Relaxed structures: SrCO3

One point defect at a time was put into SrCO3: O vacancy (3-fold site); O vacancy (4-fold site); Sr interstitial. The perfect cell has 30 atoms. Its lattice was held, and the atoms relaxed.

SrCO3 (Imm2), relaxed in r2SCAN+D4:
{"group": "Imm2", "cell": {"a": 3.806, "b": 6.865, "c": 5.182}, "sites": [["C", "2a", 0, 0, 0.9437], ["O", "2a", 0, 0, 0.1897], ["O", "4d", 0, 0.1598, 0.8115], ["Sr", "2b", 0, 0.5, 0.004]]}

A neutral O vacancy (3-fold site) in SrCO3 (Imm2), 30-atom cell, relaxed in HSE06:
29
Lattice="-7.6919 0 0 3.846 6.9124 0 1.923 -3.4562 -7.8001" pbc="T T T"
O -1.923 0 -6.829
O -3.914 -2.367 -6.172
O 0.069 -2.367 -6.16
O 0.069 2.367 -6.172
O 3.777 2.367 -6.16
C 0 3.456 -5.488
C 3.846 3.456 -5.474
Sr -3.869 -0.001 -5.277
Sr 0.023 0.001 -5.277
O 0 3.456 -4.219
O 3.846 3.456 -4.206
O -5.75 -1.092 -3.62
O -1.957 -1.093 -3.616
O -1.889 1.093 -3.616
O 1.904 1.092 -3.62
C -5.769 0 -2.939
C -1.923 0 -2.939
Sr -1.9 3.454 -2.568
Sr 1.9 3.458 -2.568
O -5.769 0 -1.667
O -1.923 0 -1.665
O -3.846 2.364 -0.978
O -3.846 4.548 -0.978
O 0.002 2.383 -0.811
O -0.002 4.529 -0.811
C -3.846 3.456 -0.303
C 0 3.456 -0.084
Sr -3.843 -0.012 -0.027
Sr -0.003 0.012 -0.027

A neutral O vacancy (3-fold site) in SrCO3 (Imm2), 30-atom cell, relaxed in PBEsol:
29
Lattice="-7.5964 0 0 3.7982 6.8585 0 1.8991 -3.4293 -7.7541" pbc="T T T"
O -1.899 0 -6.78
O -3.865 -2.332 -6.15
O 0.067 2.332 -6.15
O 0.066 -2.332 -6.141
O 3.732 2.332 -6.141
C 0 3.429 -5.458
C 3.798 3.429 -5.446
Sr -3.823 0 -5.231
Sr 0.025 0 -5.231
O 0 3.429 -4.18
O 3.798 3.429 -4.169
O -5.679 -1.101 -3.61
O -1.925 -1.102 -3.613
O -1.873 1.102 -3.613
O 1.881 1.101 -3.61
C -5.697 0 -2.92
C -1.899 0 -2.927
Sr -1.878 3.426 -2.537
Sr 1.878 3.432 -2.537
O -5.697 0 -1.64
O -1.899 0 -1.644
O -3.799 2.329 -0.993
O -3.798 4.529 -0.993
O 0.002 2.349 -0.807
O -0.002 4.509 -0.807
C -3.798 3.429 -0.307
C 0 3.429 -0.073
Sr -3.795 -0.001 -0.006
Sr -0.003 0.001 -0.006

A neutral O vacancy (3-fold site) in SrCO3 (Imm2), 30-atom cell, relaxed in r2SCAN:
29
Lattice="-7.6433 0 0 3.8216 6.8878 0 1.9108 -3.4439 -7.7916" pbc="T T T"
O -1.911 0 -6.822
O -3.886 -2.349 -6.176
O 0.065 -2.349 -6.163
O 0.064 2.349 -6.176
O 3.757 2.349 -6.163
C 0 3.444 -5.487
C 3.822 3.444 -5.471
Sr -3.844 0 -5.251
Sr 0.022 0 -5.251
O 0 3.444 -4.213
O 3.822 3.444 -4.199
O -5.714 -1.098 -3.62
O -1.935 -1.099 -3.625
O -1.887 1.099 -3.625
O 1.893 1.098 -3.62
C -5.732 0 -2.934
C -1.911 0 -2.942
Sr -1.886 3.441 -2.546
Sr 1.886 3.447 -2.546
O -5.732 0 -1.658
O -1.911 0 -1.664
O -3.82 2.347 -0.989
O -3.823 4.541 -0.989
O -0.006 2.365 -0.818
O 0.006 4.523 -0.818
C -3.822 3.444 -0.308
C 0 3.444 -0.083
Sr -3.818 -0.001 -0.007
Sr -0.004 0.001 -0.007

A neutral O vacancy (3-fold site) in SrCO3 (Imm2), 30-atom cell, relaxed in r2SCAN+D4:
29
Lattice="-7.6114 0 0 3.8057 6.865 0 1.9028 -3.4325 -7.7723" pbc="T T T"
O -1.903 0 -6.804
O -3.872 -2.338 -6.163
O 0.067 -2.339 -6.15
O 0.066 2.338 -6.163
O 3.739 2.339 -6.15
C 0 3.432 -5.474
C 3.806 3.432 -5.458
Sr -3.831 0.001 -5.237
Sr 0.025 -0.001 -5.237
O 0 3.432 -4.201
O 3.806 3.432 -4.186
O -5.691 -1.098 -3.613
O -1.927 -1.099 -3.62
O -1.879 1.099 -3.62
O 1.885 1.098 -3.613
C -5.709 0 -2.927
C -1.903 0 -2.937
Sr -1.877 3.429 -2.535
Sr 1.877 3.436 -2.535
O -5.709 0 -1.652
O -1.903 0 -1.66
O -3.805 2.336 -0.99
O -3.806 4.529 -0.99
O 0 2.354 -0.815
O 0 4.511 -0.815
C -3.806 3.432 -0.308
C 0 3.432 -0.079
Sr -3.802 0.001 -0.003
Sr -0.004 -0.001 -0.003

A neutral O vacancy (4-fold site) in SrCO3 (Imm2), 30-atom cell, relaxed in HSE06:
29
Lattice="-7.6919 0 0 3.846 6.9124 0 1.923 -3.4562 -7.8001" pbc="T T T"
Sr -1.942 3.414 -7.782
Sr 1.945 3.418 -7.79
O -1.945 -0.055 -6.807
O 1.943 -0.054 -6.808
O -0.001 -2.408 -6.158
O 0.006 2.618 -6.207
O 3.846 2.313 -6.142
C 3.846 3.413 -5.474
C -0.006 3.729 -5.531
Sr -3.849 -0.157 -5.189
Sr 0.001 0.069 -5.221
O -0.003 3.611 -4.254
O 3.848 3.423 -4.202
O -5.805 -1.083 -3.57
O -1.885 -1.087 -3.588
O -1.877 1.095 -3.556
O 1.878 1.096 -3.553
C -5.798 0.003 -2.878
C -1.893 -0.004 -2.893
Sr -1.916 3.463 -2.63
Sr 1.914 3.455 -2.637
O -5.774 -0.014 -1.607
O -1.918 -0.029 -1.621
O -3.886 2.326 -0.965
O 0.03 2.329 -0.966
O -3.817 4.511 -0.948
O -0.021 4.513 -0.948
C -3.857 3.412 -0.284
C 0.01 3.414 -0.284

A neutral O vacancy (4-fold site) in SrCO3 (Imm2), 30-atom cell, relaxed in PBEsol:
29
Lattice="-7.5964 0 0 3.7982 6.8585 0 1.8991 -3.4293 -7.7541" pbc="T T T"
Sr -1.917 3.4 -7.716
Sr 1.918 3.404 -7.724
O -1.925 -0.071 -6.757
O 1.926 -0.074 -6.76
O 0.005 2.553 -6.155
O 0 -2.378 -6.137
O 3.795 2.271 -6.119
C -0.003 3.693 -5.513
C 3.798 3.379 -5.443
Sr 0.003 0.053 -5.178
Sr -3.8 -0.171 -5.139
O 3.801 3.392 -4.164
O -0.002 3.629 -4.225
O -5.752 -1.09 -3.561
O -1.842 -1.09 -3.575
O -1.861 1.108 -3.557
O 1.86 1.106 -3.545
C -5.731 0.005 -2.861
C -1.865 0.005 -2.877
Sr -1.894 3.438 -2.595
Sr 1.894 3.435 -2.603
O -5.702 -0.013 -1.582
O -1.894 -0.012 -1.597
O -3.842 2.297 -0.988
O 0.035 2.299 -0.995
O -3.774 4.498 -0.949
O -0.018 4.501 -0.95
C -3.814 3.385 -0.287
C 0.015 3.386 -0.29

A neutral O vacancy (4-fold site) in SrCO3 (Imm2), 30-atom cell, relaxed in r2SCAN:
29
Lattice="-7.6433 0 0 3.8216 6.8878 0 1.9108 -3.4439 -7.7916" pbc="T T T"
Sr -1.928 3.411 -7.754
Sr 1.93 3.415 -7.762
O -1.939 -0.069 -6.8
O 1.94 -0.07 -6.804
O 0 -2.392 -6.16
O 0.005 2.565 -6.181
O 3.818 2.292 -6.144
C 3.821 3.397 -5.47
C -0.003 3.705 -5.537
Sr -3.824 -0.157 -5.159
Sr 0.003 0.061 -5.206
O -0.002 3.632 -4.253
O 3.824 3.408 -4.195
O -5.791 -1.088 -3.571
O -1.85 -1.089 -3.588
O -1.88 1.103 -3.567
O 1.88 1.103 -3.557
C -5.765 0.005 -2.876
C -1.877 0.002 -2.892
Sr 1.906 3.45 -2.615
Sr -1.906 3.451 -2.606
O -5.738 -0.012 -1.6
O -1.905 -0.017 -1.617
O -3.857 2.313 -0.986
O 0.029 2.316 -0.991
O -0.018 4.512 -0.951
O -3.8 4.509 -0.949
C -3.836 3.399 -0.29
C 0.013 3.401 -0.293

A neutral O vacancy (4-fold site) in SrCO3 (Imm2), 30-atom cell, relaxed in r2SCAN+D4:
29
Lattice="-7.6114 0 0 3.8057 6.865 0 1.9028 -3.4325 -7.7723" pbc="T T T"
Sr -1.919 3.403 -7.73
Sr 1.92 3.407 -7.738
O -1.934 -0.076 -6.782
O 1.934 -0.077 -6.787
O 0.005 2.548 -6.161
O 0.001 -2.382 -6.146
O 3.802 2.279 -6.131
C 3.806 3.384 -5.457
C -0.003 3.694 -5.527
Sr 0.003 0.061 -5.192
Sr -3.808 -0.163 -5.141
O 3.809 3.395 -4.183
O -0.003 3.631 -4.242
O -5.774 -1.088 -3.564
O -1.835 -1.087 -3.578
O -1.874 1.104 -3.563
O 1.873 1.103 -3.551
C -5.743 0.005 -2.869
C -1.867 0.005 -2.885
Sr -1.899 3.44 -2.595
Sr 1.898 3.44 -2.606
O -5.714 -0.012 -1.595
O -1.897 -0.011 -1.61
O -3.847 2.304 -0.991
O 0.033 2.306 -0.997
O -3.783 4.498 -0.945
O -0.018 4.501 -0.948
C -3.822 3.387 -0.29
C 0.016 3.388 -0.294
